BaLi2SnSe4 (P-42c)

This crystal was derived from BaAg2SnSe4 (I222) by replacing Ag by Li, then rearranging the Li and Sn atoms into a pattern of space group P-42c.

Method
We optimised the atoms and lattice with plane-wave PBE in VASP, keeping the symmetry. We then ran the hybrid PBE0@PBE (GPAW) and LAK (VASP) on the result. For comparison we relaxed it with the machine-learned potential PET-OMat-S.

Computing times, on virtual CPUs of a shared server
Method | k-points | One run
PBE (VASP) | 4×4×4 | not given
LAK (VASP) | 4×4×4 | not given
PBE0@PBE (GPAW) | 2×2×2 | 2 min on 4 CPUs
PET-OMat-S | n/a | under 1 s on 1 CPU
One run is the wall time to compute the 16-atom cell from scratch, at fixed geometry with those k-points, plus any analysis of its bands, orbitals and charges, which differs between methods.

A machine-learned potential finds that this structure, once disturbed, distorts and gains at least 28 meV per atom.

Structure
The crystal is tetragonal, P-42c (No. 112), with a = 6.982 Å, c = 9.446 Å. Its sites are Se 8n (0.285, 0.201, 0.096); Li 2f (1/2, 1/2, 0), 2b (1/2, 0, 1/4); Sn 2e (0, 0, 0); Ba 2d (0, 1/2, 1/4). Ba has 4 Se at 3.23 Å; Li has 4 Se at 2.52 to 2.73 Å; Sn has 4 Se at 2.60 Å.

Properties
Method | Band gap (eV) | Formation energy (eV/atom) | Volume per atom (Å³)
PBE | 0.73 | −1.026 | 28.78
PBE0@PBE | 2.19 | n/a | n/a
PET-OMat-S | n/a | −1.031 | 28.62
LAK | 1.31 | n/a | n/a

In PBE the gap is indirect; the valence edge is mainly Se p; the conduction edge is mainly Se p and Sn s.

Experiment
The measured band gap is 2.18 eV (quoted by Chen et al., 2018; on samples of about this composition whose sites are disordered), while PBE0@PBE gives 2.19 eV.

Stability
At 0 K, PET-OMat-S finds a vibration that is very soft or unstable. In PBE another ordering, of space group I-42m, lies 154 meV/atom lower.